Relaxed structures: Pb2SSe

A uniaxial stress strained a sheet of Pb2SSe along a shortest lattice vector. Positive strain is tensile. The atoms and the rest of the lattice relaxed, so that the only stress is the imposed one.

A sheet of Pb2SSe, +1% uniaxial strain along a shortest lattice vector, relaxed in PBEsol (Quantum ESPRESSO):
4
Lattice="0 -4.2286 0 4.2943 0 0 0 0 15.9545" pbc="T T F"
Pb 3.221 -0.271 6.596
S 1.074 -2.33 6.681
Pb 1.074 -2.349 9.349
Se 3.221 -0.223 9.371

A sheet of Pb2SSe, +2% uniaxial strain along a shortest lattice vector, relaxed in PBEsol (Quantum ESPRESSO):
4
Lattice="0 -4.2042 0 4.3369 0 0 0 0 15.9545" pbc="T T F"
Pb 3.253 -0.262 6.598
S 1.084 -2.321 6.681
Pb 1.084 -2.336 9.347
Se 3.253 -0.224 9.371

A sheet of Pb2SSe, +4% uniaxial strain along a shortest lattice vector, relaxed in PBEsol (Quantum ESPRESSO):
4
Lattice="0 -4.1587 0 4.4219 0 0 0 0 15.9545" pbc="T T F"
Pb 3.316 -0.237 6.601
S 1.105 -2.308 6.683
Pb 1.105 -2.312 9.344
Se 3.316 -0.23 9.369

A sheet of Pb2SSe, +4% uniaxial strain along a shortest lattice vector, other dimensions held, relaxed in PBEsol (Quantum ESPRESSO):
4
Lattice="0 -4.2558 0 4.4219 0 0 0 0 15.9545" pbc="T T F"
Pb 3.316 -0.356 6.61
S 1.105 -2.29 6.682
Pb 1.105 -2.369 9.335
Se 3.316 -0.19 9.37
